Relaxed structures: Ba3V2O8

In Ba3V2O8, one O atom in 16 (5-fold site) was replaced by H or As. All runs used one cell of 26 atoms, in which the atoms and the lattice relaxed.

H substituting for O (5-fold site) in Ba3V2O8 (R-3m), 1 in 16, spin-polarized, relaxed in HSE06:
26
Lattice="2.8521 -5.0318 -0.0015 -2.9316 -5.0778 0 -2.8747 1.6597 -14.1723" pbc="T T T"
Ba -0.103 -3.326 -14.165
O -2.675 -1.841 -14.057
V -2.902 -5.095 -12.603
O -4.309 -4.283 -12.088
O -2.916 -6.693 -12.007
O -1.524 -4.284 -12.007
Ba -2.874 -1.726 -11.448
Ba 0.01 -3.391 -9.806
O -1.517 -5.895 -9.263
O -2.903 -3.483 -9.202
O -1.367 -0.822 -9.202
V -2.892 -5.101 -8.653
O 0.055 -3.417 -7.197
Ba -0.076 -6.727 -7.086
O -2.811 -5.148 -6.974
V -0.003 -3.384 -5.516
O -1.402 -2.576 -5
O -1.55 -7.654 -4.919
O -0.01 -4.986 -4.919
Ba -2.903 -5.094 -4.367
Ba -0.095 -6.715 -2.726
O -1.616 -4.095 -2.153
H 1.17 -4.061 -2.216
O -0.194 -1.631 -2.153
V -0.183 -3.28 -1.511
O 0.063 -6.807 -0.11

H substituting for O (5-fold site) in Ba3V2O8 (R-3m), 1 in 16, spin-polarized, relaxed in PBEsol:
26
Lattice="2.8144 -4.9635 0.0099 -2.8913 -5.0079 0 -2.8641 1.6536 -14.1192" pbc="T T T"
Ba -0.12 -3.269 -14.101
O -2.662 -1.801 -13.998
V -2.88 -5.014 -12.546
O -4.298 -4.196 -12.037
O -2.901 -6.618 -11.934
O -1.502 -4.195 -11.934
Ba -2.855 -1.69 -11.396
Ba -0.017 -3.329 -9.764
O -1.499 -5.812 -9.231
O -2.891 -3.391 -9.181
O -1.4 -0.809 -9.181
V -2.882 -5.014 -8.618
O 0.008 -3.343 -7.183
Ba -0.098 -6.621 -7.044
O -2.806 -5.057 -6.922
V -0.036 -3.318 -5.485
O -1.534 -7.517 -4.886
O -0.039 -4.928 -4.886
O -1.439 -2.508 -4.943
Ba -2.896 -5.005 -4.345
Ba -0.115 -6.611 -2.702
O -1.569 -4.078 -2.155
H 1.214 -4.04 -2.206
O -0.144 -1.61 -2.155
V -0.145 -3.255 -1.521
O 0.099 -6.735 -0.119

H substituting for O (5-fold site) in Ba3V2O8 (R-3m), 1 in 16, spin-polarized, relaxed in r2SCAN:
26
Lattice="2.8416 -5.0122 0.0086 -2.9199 -5.0574 0 -2.8886 1.6677 -14.245" pbc="T T T"
Ba -0.109 -3.309 -14.229
O -2.692 -1.818 -14.122
V -2.906 -5.065 -12.658
O -2.923 -6.671 -12.051
O -4.321 -4.248 -12.14
O -1.524 -4.249 -12.051
Ba -2.881 -1.709 -11.5
Ba -0.013 -3.364 -9.851
O -1.519 -5.866 -9.301
O -2.912 -3.444 -9.262
O -1.393 -0.814 -9.262
V -2.905 -5.066 -8.697
O 0.005 -3.374 -7.234
Ba -0.078 -6.698 -7.111
O -2.845 -5.1 -7.001
V -0.028 -3.355 -5.537
O -1.43 -2.546 -4.993
O -1.554 -7.603 -4.941
O -0.032 -4.968 -4.941
Ba -2.913 -5.062 -4.386
Ba -0.114 -6.677 -2.728
O -1.589 -4.102 -2.173
H 1.197 -4.063 -2.218
O -0.161 -1.63 -2.173
V -0.158 -3.281 -1.523
O 0.082 -6.791 -0.107

H substituting for O (5-fold site) in Ba3V2O8 (R-3m), 1 in 16, spin-polarized, relaxed in r2SCAN+D3(BJ):
26
Lattice="2.8246 -4.9862 0.0126 -2.9059 -5.0331 0 -2.8825 1.6642 -14.2116" pbc="T T T"
Ba -0.118 -3.287 -14.194
O -2.678 -1.809 -14.085
V -2.897 -5.038 -12.628
O -4.311 -4.222 -12.114
O -2.915 -6.639 -12.016
O -1.52 -4.222 -12.016
Ba -2.873 -1.697 -11.471
Ba -0.022 -3.343 -9.826
O -1.516 -5.836 -9.275
O -2.905 -3.419 -9.243
O -1.398 -0.808 -9.243
V -2.9 -5.037 -8.673
O -0.014 -3.347 -7.218
Ba -0.083 -6.663 -7.09
O -2.847 -5.067 -6.978
V -0.039 -3.333 -5.521
O -1.437 -2.526 -4.969
O -1.551 -7.56 -4.926
O -0.04 -4.943 -4.926
Ba -2.91 -5.031 -4.371
Ba -0.124 -6.639 -2.72
O -1.579 -4.09 -2.169
H 1.197 -4.046 -2.213
O -0.153 -1.62 -2.169
V -0.154 -3.266 -1.517
O 0.094 -6.765 -0.11

As substituting for O (5-fold site) in Ba3V2O8 (R-3m), 1 in 16, spin-polarized, relaxed in HSE06:
26
Lattice="3.1856 -5.1493 0.0159 -3.0179 -5.0573 -0.1255 -3.4756 1.5914 -14.2914" pbc="T T T"
O -3.66 -4.987 -14.351
Ba -6.059 -3.48 -14.14
O -3.975 -1.394 -14.059
V -3.346 -5.099 -12.713
O -1.939 -4.237 -12.254
O -3.379 -6.734 -12.202
O -4.706 -4.298 -11.99
Ba -3.161 -1.832 -11.543
Ba -0.215 -3.456 -9.895
O -1.677 -6.037 -9.47
O -3.046 -3.591 -9.345
O -1.464 -1.007 -9.208
V -3.073 -5.227 -8.853
Ba -0.162 -6.881 -7.272
O 0.127 -3.791 -7.347
O -2.938 -5.277 -7.183
V -0.107 -3.616 -5.689
O -1.484 -2.662 -5.328
O -1.72 -7.925 -5.174
O -0.334 -5.195 -5.066
Ba -3.076 -5.326 -4.676
Ba -0.23 -7.01 -2.949
O 0.249 -1.65 -2.166
O -1.753 -3.678 -2.149
As 1.344 -4.59 -1.836
V -0.361 -3.051 -1.442

As substituting for O (5-fold site) in Ba3V2O8 (R-3m), 1 in 16, spin-polarized, relaxed in PBEsol:
26
Lattice="3.1181 -5.1278 0.0387 -2.9136 -5.0108 -0.0528 -3.2723 1.7286 -14.1546" pbc="T T T"
Ba -5.733 -3.398 -13.944
O -3.757 -1.219 -13.894
V -3.053 -4.999 -12.529
O -3.068 -6.638 -12.002
O -1.65 -4.126 -12.03
O -4.42 -4.191 -11.818
Ba -3.006 -1.708 -11.395
Ba -0.096 -3.388 -9.785
O -1.557 -5.909 -9.256
O -1.472 -0.862 -9.279
O -2.907 -3.431 -9.178
V -2.986 -5.086 -8.716
O 0.051 -3.712 -7.253
Ba -3.031 -1.541 -7.157
O -3.09 -5.213 -7.031
V -0.035 -3.476 -5.573
O -1.556 -7.629 -5.082
O -1.464 -2.614 -5.138
O -0.117 -5.057 -4.901
Ba -2.879 -5.142 -4.531
Ba -0.136 -6.895 -2.833
O -1.7 -3.769 -2.162
O 0.196 -1.6 -2.161
As 1.407 -4.492 -1.807
V -0.346 -3.045 -1.434
O -0.098 -6.599 -0.035

As substituting for O (5-fold site) in Ba3V2O8 (R-3m), 1 in 16, spin-polarized, relaxed in r2SCAN:
26
Lattice="3.1455 -5.1481 0.016 -2.9725 -5.0514 -0.0812 -3.3263 1.6566 -14.2821" pbc="T T T"
Ba -5.833 -3.491 -14.093
O -3.886 -1.312 -14.054
V -3.116 -5.088 -12.672
O -3.158 -6.731 -12.156
O -1.702 -4.237 -12.167
O -4.483 -4.288 -11.949
Ba -3.049 -1.768 -11.527
Ba -0.098 -3.452 -9.891
O -1.609 -5.983 -9.426
O -2.998 -3.522 -9.323
O -1.469 -0.937 -9.269
V -3.022 -5.168 -8.828
O 0.14 -3.701 -7.327
Ba -0.086 -6.829 -7.234
O -2.94 -5.229 -7.139
V -0.06 -3.545 -5.649
O -1.465 -2.629 -5.247
O -1.617 -7.831 -5.107
O -0.226 -5.141 -5.028
Ba -3.008 -5.2 -4.606
Ba -0.191 -6.942 -2.906
O -1.749 -3.778 -2.205
O 0.19 -1.65 -2.2
As 1.369 -4.535 -1.766
V -0.389 -3.07 -1.462
O -0.104 -6.592 -0.049

As substituting for O (5-fold site) in Ba3V2O8 (R-3m), 1 in 16, spin-polarized, relaxed in r2SCAN+D3(BJ):
26
Lattice="3.1156 -5.1213 0.0197 -2.9527 -5.0303 -0.0726 -3.2868 1.6631 -14.2262" pbc="T T T"
Ba -5.766 -3.488 -14.03
O -3.872 -1.286 -13.997
V -3.058 -5.07 -12.619
O -3.109 -6.709 -12.1
O -1.65 -4.223 -12.101
O -4.421 -4.273 -11.895
Ba -3.015 -1.75 -11.484
Ba -0.074 -3.436 -9.849
O -1.592 -5.945 -9.392
O -2.987 -3.489 -9.282
O -1.47 -0.918 -9.239
V -3.002 -5.133 -8.79
O 0.138 -3.66 -7.291
Ba -0.093 -6.782 -7.195
O -2.912 -5.202 -7.101
V -0.061 -3.508 -5.614
O -1.469 -2.599 -5.207
O -1.6 -7.773 -5.066
O -0.211 -5.103 -4.993
Ba -3.005 -5.148 -4.572
Ba -0.193 -6.885 -2.884
O -1.749 -3.795 -2.213
O 0.16 -1.64 -2.205
As 1.366 -4.495 -1.729
V -0.408 -3.058 -1.461
O -0.09 -6.566 -0.052
